Relaxed structures: Cs3NaPb4

In Cs3NaPb4, one Pb atom in 16 (5-fold site) was replaced by As, Sn or Sb. All runs used one cell of 32 atoms, in which the atoms and the lattice relaxed.

Cs3NaPb4 (P21/m), relaxed in r2SCAN:
{"group": "P2_1/m", "cell": {"a": 7.447, "b": 11.16, "c": 9.505, "beta": 112.94}, "sites": [["Cs", "2e", 0.238, 0.25, 0.4752], ["Cs", "4f", 0.3886, 0.5542, 0.7776], ["Na", "2a", 0, 0, 0], ["Pb", "2e", 0.1686, 0.25, 0.9048], ["Pb", "2e", 0.2635, 0.75, 0.0947], ["Pb", "4f", 0.1718, 0.6135, 0.344]]}

Cs3NaPb4 (P21/m), relaxed in PBEsol:
{"group": "P2_1/m", "cell": {"a": 7.223, "b": 11.014, "c": 9.403, "beta": 112.38}, "sites": [["Cs", "2e", 0.2382, 0.25, 0.4741], ["Cs", "4f", 0.3888, 0.5558, 0.7775], ["Na", "2a", 0, 0, 0], ["Pb", "2e", 0.1747, 0.25, 0.8998], ["Pb", "2e", 0.2745, 0.75, 0.0995], ["Pb", "4f", 0.1738, 0.612, 0.3484]]}

Cs3NaPb4 (P21/m), relaxed in r2SCAN+rVV10:
{"group": "P2_1/m", "cell": {"a": 7.324, "b": 10.993, "c": 9.388, "beta": 112.82}, "sites": [["Cs", "2e", 0.2366, 0.25, 0.472], ["Cs", "4f", 0.3891, 0.556, 0.7783], ["Na", "2a", 0, 0, 0], ["Pb", "2e", 0.1718, 0.25, 0.9041], ["Pb", "2e", 0.2673, 0.75, 0.0954], ["Pb", "4f", 0.1727, 0.6118, 0.3461]]}

As substituting for Pb (5-fold site) in Cs3NaPb4 (P21/m), 1 in 16, relaxed in r2SCAN:
32
Lattice="3.7134 -8.8022 0 7.3851 -0.0173 10.9572 -7.3851 0.0173 10.9572" pbc="T T T"
Na 3.745 -8.633 0.389
Cs 3.68 -4.494 2.739
As 1.745 -1.142 2.739
Pb 0.031 -2.916 4.228
Cs -0.01 -6.805 4.883
Na 3.745 -8.633 5.09
Cs 3.631 -1.94 5.984
Pb 3.689 -5.758 6.638
Pb 5.301 -7.976 8.104
Pb 2.126 -7.962 8.164
Pb -2.084 -7.959 8.331
Cs 0.019 -4.199 8.262
Pb 3.749 -5.789 9.682
Pb -3.696 -5.741 9.798
Cs 3.717 -1.959 10.234
Cs -3.754 -1.923 10.452
Na 3.748 -8.797 10.965
Cs 0.024 -6.882 11.618
Cs 7.375 -6.822 11.552
Pb 0.04 -3.008 12.18
Pb 7.416 -2.934 12.208
Cs 3.604 -4.758 13.696
Pb 5.421 -1.039 13.696
Pb -1.638 -0.861 13.696
Pb 1.791 -0.911 13.696
Pb 0.04 -3.008 15.213
Cs 0.024 -6.882 15.775
Na 3.748 -8.797 16.428
Cs 3.717 -1.959 17.159
Pb 3.749 -5.789 17.711
Cs 0.019 -4.199 19.131
Pb 2.126 -7.962 19.229

As substituting for Pb (5-fold site) in Cs3NaPb4 (P21/m), 1 in 16, relaxed in PBEsol:
32
Lattice="3.6052 -8.7397 0 7.1632 -0.02 10.8283 -7.1632 0.02 10.8283" pbc="T T T"
Na 3.657 -8.579 0.386
Cs 3.563 -4.512 2.707
As 1.804 -1.193 2.707
Pb 0.051 -2.932 4.194
Cs -0.008 -6.752 4.805
Na 3.657 -8.579 5.028
Cs 3.522 -1.934 5.954
Pb 3.584 -5.685 6.547
Pb 5.206 -7.881 8.02
Pb 2.011 -7.878 8.063
Pb -1.957 -7.861 8.223
Cs 0.022 -4.158 8.159
Pb 3.628 -5.712 9.582
Pb -3.579 -5.665 9.696
Cs 3.608 -1.942 10.115
Cs -3.641 -1.914 10.288
Na 3.622 -8.727 10.852
Cs 7.155 -6.772 11.438
Cs 0.034 -6.816 11.483
Pb 0.013 -3.016 12.023
Pb 7.214 -2.952 12.049
Cs 3.498 -4.713 13.535
Pb 5.241 -1.054 13.535
Pb -1.717 -0.91 13.535
Pb 1.765 -0.928 13.535
Pb 0.013 -3.016 15.048
Cs 0.034 -6.816 15.588
Na 3.622 -8.727 16.219
Cs 3.608 -1.942 16.955
Pb 3.628 -5.712 17.489
Cs 0.022 -4.158 18.912
Pb 2.011 -7.878 19.008

As substituting for Pb (5-fold site) in Cs3NaPb4 (P21/m), 1 in 16, relaxed in r2SCAN+rVV10:
32
Lattice="3.6701 -8.7001 0 7.2652 -0.0313 10.8093 -7.2652 0.0313 10.8093" pbc="T T T"
Na 3.708 -8.52 0.391
Cs 3.616 -4.474 2.702
As 1.76 -1.124 2.702
Pb 0.037 -2.888 4.188
Cs 0.004 -6.716 4.799
Na 3.708 -8.52 5.014
Cs 3.578 -1.922 5.932
Pb 3.648 -5.674 6.544
Pb 5.253 -7.886 8.001
Pb 2.083 -7.871 8.055
Cs 0.033 -4.118 8.141
Pb -2.012 -7.854 8.213
Pb 3.699 -5.712 9.576
Pb -3.617 -5.643 9.67
Cs 3.653 -1.941 10.081
Cs -3.687 -1.891 10.282
Na 0.032 -0.001 10.821
Cs 7.269 -6.747 11.415
Cs 0.037 -6.806 11.479
Pb 0.035 -2.996 12
Pb 7.302 -2.919 12.026
Cs 3.563 -4.736 13.512
Pb 5.318 -1.031 13.512
Pb -1.646 -0.861 13.512
Pb 1.777 -0.906 13.512
Pb 0.035 -2.996 15.023
Cs 0.037 -6.806 15.544
Na 0.032 -0.001 16.202
Cs 3.653 -1.941 16.942
Pb 3.699 -5.712 17.447
Cs 0.033 -4.118 18.882
Pb 2.083 -7.871 18.969

Sn substituting for Pb (5-fold site) in Cs3NaPb4 (P21/m), 1 in 16, relaxed in r2SCAN:
32
Lattice="3.741 -8.7508 0 7.4513 -0.0124 11.1337 -7.4513 0.0124 11.1337" pbc="T T T"
Cs 3.734 -4.573 2.783
Sn 1.525 -0.847 2.783
Pb 0.024 -3.003 4.309
Cs 0.006 -6.798 4.967
Na 3.747 -8.738 5.561
Cs 3.713 -1.938 6.134
Pb 3.731 -5.73 6.83
Pb 5.35 -7.913 8.344
Pb -2.101 -7.9 8.357
Pb 2.129 -7.92 8.351
Cs 0.005 -4.158 8.367
Pb -3.72 -5.718 9.871
Pb 3.735 -5.744 9.876
Cs 3.738 -1.95 10.515
Cs -3.738 -1.926 10.567
Na -3.705 -8.726 11.14
Na 0.006 -0.009 11.131
Cs 7.458 -6.81 11.734
Cs 0.001 -6.82 11.764
Pb 0.022 -3.021 12.393
Pb 7.475 -3.016 12.391
Cs 3.741 -4.592 13.917
Pb -1.585 -0.839 13.917
Pb 1.631 -0.842 13.917
Pb 5.846 -0.848 13.917
Pb 0.022 -3.021 15.441
Cs 0.001 -6.82 16.07
Na 0.006 -0.009 16.704
Cs 3.738 -1.95 17.319
Pb 3.735 -5.744 17.958
Pb 2.129 -7.92 19.484
Cs 0.005 -4.158 19.467

Sn substituting for Pb (5-fold site) in Cs3NaPb4 (P21/m), 1 in 16, relaxed in PBEsol:
32
Lattice="3.6332 -8.6964 0 7.2269 -0.0165 10.9852 -7.2269 0.0165 10.9852" pbc="T T T"
Cs 3.616 -4.555 2.746
Sn 1.549 -0.883 2.746
Pb 0.026 -3.019 4.268
Cs 0.008 -6.753 4.882
Na 3.641 -8.681 5.483
Cs 3.603 -1.929 6.07
Pb 3.62 -5.657 6.723
Pb -1.972 -7.804 8.245
Pb 2.006 -7.831 8.239
Pb 5.255 -7.821 8.232
Cs 0.013 -4.116 8.255
Pb 3.623 -5.673 9.762
Pb -3.607 -5.641 9.755
Cs -3.624 -1.912 10.408
Cs 3.628 -1.941 10.359
Na -3.586 -8.665 10.994
Na 0.005 -0.01 10.983
Cs 0.002 -6.779 11.626
Cs 7.235 -6.769 11.596
Pb 0.023 -3.041 12.212
Pb 7.253 -3.035 12.21
Cs 3.632 -4.575 13.731
Pb -1.605 -0.883 13.731
Pb 1.64 -0.878 13.731
Pb 5.615 -0.884 13.731
Pb 0.023 -3.041 15.251
Cs 0.002 -6.779 15.837
Na 0.005 -0.01 16.48
Cs 3.628 -1.941 17.104
Pb 3.623 -5.673 17.701
Pb 2.006 -7.831 19.224
Cs 0.013 -4.116 19.208

Sn substituting for Pb (5-fold site) in Cs3NaPb4 (P21/m), 1 in 16, relaxed in r2SCAN+rVV10:
32
Lattice="3.6799 -8.6524 0 7.3301 -0.0121 10.9747 -7.3301 0.0121 10.9747" pbc="T T T"
Cs 3.672 -4.553 2.744
Sn 1.525 -0.841 2.744
Pb 0.02 -2.985 4.265
Cs 0.006 -6.726 4.877
Na 3.684 -8.638 5.481
Cs 3.654 -1.911 6.064
Pb 3.671 -5.648 6.717
Pb -2.042 -7.809 8.238
Pb 2.07 -7.828 8.232
Pb 5.289 -7.821 8.224
Cs 0.006 -4.082 8.243
Pb -3.659 -5.636 9.745
Pb 3.675 -5.664 9.753
Cs 3.676 -1.924 10.344
Cs -3.676 -1.899 10.399
Na -3.646 -8.626 10.981
Na 0.008 -0.009 10.972
Cs 0.003 -6.748 11.613
Cs 7.336 -6.738 11.585
Pb 0.021 -3.003 12.2
Pb 7.351 -2.998 12.198
Cs 3.68 -4.57 13.718
Pb -1.584 -0.832 13.718
Pb 1.63 -0.837 13.718
Pb 5.721 -0.842 13.718
Pb 0.021 -3.003 15.237
Cs 0.003 -6.748 15.824
Na 0.008 -0.009 16.465
Cs 3.676 -1.924 17.092
Pb 3.675 -5.664 17.683
Pb 2.07 -7.828 19.204
Cs 0.006 -4.082 19.193

Sb substituting for Pb (5-fold site) in Cs3NaPb4 (P21/m), 1 in 16, relaxed in r2SCAN:
32
Lattice="3.7301 -8.8099 0 7.4092 -0.0209 11.033 -7.4092 0.0209 11.033" pbc="T T T"
Na 3.724 -8.674 0.281
Cs 3.745 -4.599 2.758
Sb 1.869 -1.076 2.758
Pb -0.034 -2.944 4.256
Cs -0.001 -6.818 4.924
Na 3.724 -8.674 5.236
Cs 3.714 -1.958 6.109
Pb 3.713 -5.769 6.712
Pb 2.143 -7.968 8.241
Pb 5.321 -7.981 8.194
Cs 0.028 -4.208 8.313
Pb -2.088 -7.96 8.355
Pb 3.762 -5.788 9.756
Pb -3.696 -5.749 9.837
Cs 3.697 -1.961 10.334
Cs -3.695 -1.937 10.441
Na 3.762 -8.775 11.08
Cs 7.408 -6.839 11.625
Cs 0.038 -6.859 11.661
Pb 0.026 -2.989 12.275
Pb 7.375 -2.965 12.293
Cs 3.593 -4.758 13.791
Pb 5.428 -1.017 13.791
Pb -1.676 -0.854 13.791
Pb 1.808 -0.914 13.791
Pb 0.026 -2.989 15.307
Cs 0.038 -6.859 15.922
Na 3.762 -8.775 16.502
Cs 3.697 -1.961 17.249
Pb 3.762 -5.788 17.826
Pb 2.143 -7.968 19.341
Cs 0.028 -4.208 19.27

Sb substituting for Pb (5-fold site) in Cs3NaPb4 (P21/m), 1 in 16, relaxed in PBEsol:
32
Lattice="3.6314 -8.7436 0 7.2028 -0.0251 10.896 -7.2028 0.0251 10.896" pbc="T T T"
Na 3.639 -8.617 0.281
Cs 3.631 -4.596 2.724
Sb 1.906 -1.119 2.724
Pb -0.014 -2.964 4.22
Cs 0.004 -6.763 4.845
Na 3.639 -8.617 5.167
Cs 3.61 -1.947 6.066
Pb 3.615 -5.695 6.612
Pb 2.035 -7.878 8.136
Pb 5.235 -7.884 8.099
Pb -1.968 -7.858 8.245
Cs 0.031 -4.164 8.206
Pb 3.656 -5.706 9.648
Pb -3.588 -5.669 9.732
Cs 3.597 -1.943 10.206
Cs -3.593 -1.922 10.278
Na 3.653 -8.702 10.954
Cs 0.038 -6.794 11.522
Cs 7.207 -6.788 11.499
Pb 0.005 -2.996 12.108
Pb 7.189 -2.989 12.124
Cs 3.492 -4.722 13.62
Pb 5.26 -1.045 13.62
Pb -1.722 -0.885 13.62
Pb 1.793 -0.935 13.62
Pb 0.005 -2.996 15.132
Cs 0.038 -6.794 15.718
Na 3.653 -8.702 16.286
Cs 3.597 -1.943 17.035
Pb 3.656 -5.706 17.592
Cs 0.031 -4.164 19.034
Pb 2.035 -7.878 19.104

Sb substituting for Pb (5-fold site) in Cs3NaPb4 (P21/m), 1 in 16, relaxed in r2SCAN+rVV10:
32
Lattice="3.6825 -8.7073 0 7.2951 -0.0289 10.8795 -7.2951 0.0289 10.8795" pbc="T T T"
Na 3.678 -8.569 0.28
Cs 3.684 -4.582 2.72
Sb 1.867 -1.069 2.72
Pb -0.032 -2.929 4.216
Cs 0.009 -6.737 4.838
Na 3.678 -8.569 5.16
Cs 3.657 -1.935 6.048
Pb 3.668 -5.685 6.607
Pb 2.097 -7.873 8.127
Pb 5.271 -7.888 8.082
Pb -2.024 -7.86 8.237
Cs 0.036 -4.122 8.191
Pb 3.713 -5.706 9.64
Pb -3.627 -5.656 9.712
Cs 3.638 -1.939 10.173
Cs -3.638 -1.906 10.271
Na 3.712 -8.675 10.929
Cs 0.047 -6.775 11.512
Cs 7.304 -6.766 11.481
Pb 0.021 -2.972 12.088
Pb 7.263 -2.958 12.103
Cs 3.55 -4.734 13.599
Pb 5.334 -1.012 13.599
Pb 1.792 -0.903 13.599
Pb -1.682 -0.849 13.599
Pb 0.021 -2.972 15.111
Cs 0.047 -6.775 15.687
Na 3.712 -8.675 16.27
Cs 3.638 -1.939 17.026
Pb 3.713 -5.706 17.558
Cs 0.036 -4.122 19.008
Pb 2.097 -7.873 19.072
